Relaxed structures: Y3Co2Zn

In Y3Co2Zn, every Y atom was replaced by Er or Lu. Each began in the structure of Y3Co2Zn, and the atoms and the lattice relaxed within its symmetry.

Y3Co2Zn (P4/mmm), spin-polarized, relaxed in PBEsol (our DFT code):
{"group": "P4/mmm", "cell": {"a": 3.342, "c": 10.315}, "sites": [["Co", "2h", 0.5, 0.5, 0.1619], ["Y", "1a", 0, 0, 0], ["Y", "2g", 0, 0, 0.3146], ["Zn", "1d", 0.5, 0.5, 0.5]]}

Y3Co2Zn (P4/mmm), spin-polarized, relaxed in GAM (VASP):
{"group": "P4/mmm", "cell": {"a": 3.463, "c": 10.573}, "sites": [["Co", "2h", 0.5, 0.5, 0.1628], ["Y", "1a", 0, 0, 0], ["Y", "2g", 0, 0, 0.3174], ["Zn", "1d", 0.5, 0.5, 0.5]]}

Lu3Co2Zn (P4/mmm), spin-polarized, relaxed in GAM (VASP):
{"group": "P4/mmm", "cell": {"a": 3.397, "c": 10.432}, "sites": [["Co", "2h", 0.5, 0.5, 0.1624], ["Lu", "1a", 0, 0, 0], ["Lu", "2g", 0, 0, 0.3158], ["Zn", "1d", 0.5, 0.5, 0.5]]}

Lu3Co2Zn (P4/mmm), spin-polarized, relaxed in r2SCAN (our DFT code):
{"group": "P4/mmm", "cell": {"a": 3.317, "c": 10.21}, "sites": [["Co", "2h", 0.5, 0.5, 0.1647], ["Lu", "1a", 0, 0, 0], ["Lu", "2g", 0, 0, 0.3154], ["Zn", "1d", 0.5, 0.5, 0.5]]}

Lu3Co2Zn (P4/mmm), spin-polarized, relaxed in HSE06 (our DFT code) (doubtful):
{"group": "P4/mmm", "cell": {"a": 3.401, "c": 10.358}, "sites": [["Co", "2h", 0.5, 0.5, 0.1663], ["Lu", "1a", 0, 0, 0], ["Lu", "2g", 0, 0, 0.3186], ["Zn", "1d", 0.5, 0.5, 0.5]]}

Lu3Co2Zn (P4/mmm), held on the lattice of Y3Co2Zn, spin-polarized, relaxed in PBEsol (our DFT code):
{"group": "P4/mmm", "cell": {"a": 3.341, "c": 10.316}, "sites": [["Co", "2h", 0.5, 0.5, 0.1615], ["Lu", "1a", 0, 0, 0], ["Lu", "2g", 0, 0, 0.3105], ["Zn", "1d", 0.5, 0.5, 0.5]]}

Lu3Co2Zn (P4/mmm), held on the lattice of Y3Co2Zn, spin-polarized, relaxed in GAM (VASP):
{"group": "P4/mmm", "cell": {"a": 3.463, "c": 10.573}, "sites": [["Co", "2h", 0.5, 0.5, 0.1629], ["Lu", "1a", 0, 0, 0], ["Lu", "2g", 0, 0, 0.3153], ["Zn", "1d", 0.5, 0.5, 0.5]]}

Lu3Co2Zn (P4/mmm), held on the lattice of Y3Co2Zn, spin-polarized, relaxed in r2SCAN (our DFT code):
{"group": "P4/mmm", "cell": {"a": 3.426, "c": 10.565}, "sites": [["Co", "2h", 0.5, 0.5, 0.1654], ["Lu", "1a", 0, 0, 0], ["Lu", "2g", 0, 0, 0.3131], ["Zn", "1d", 0.5, 0.5, 0.5]]}
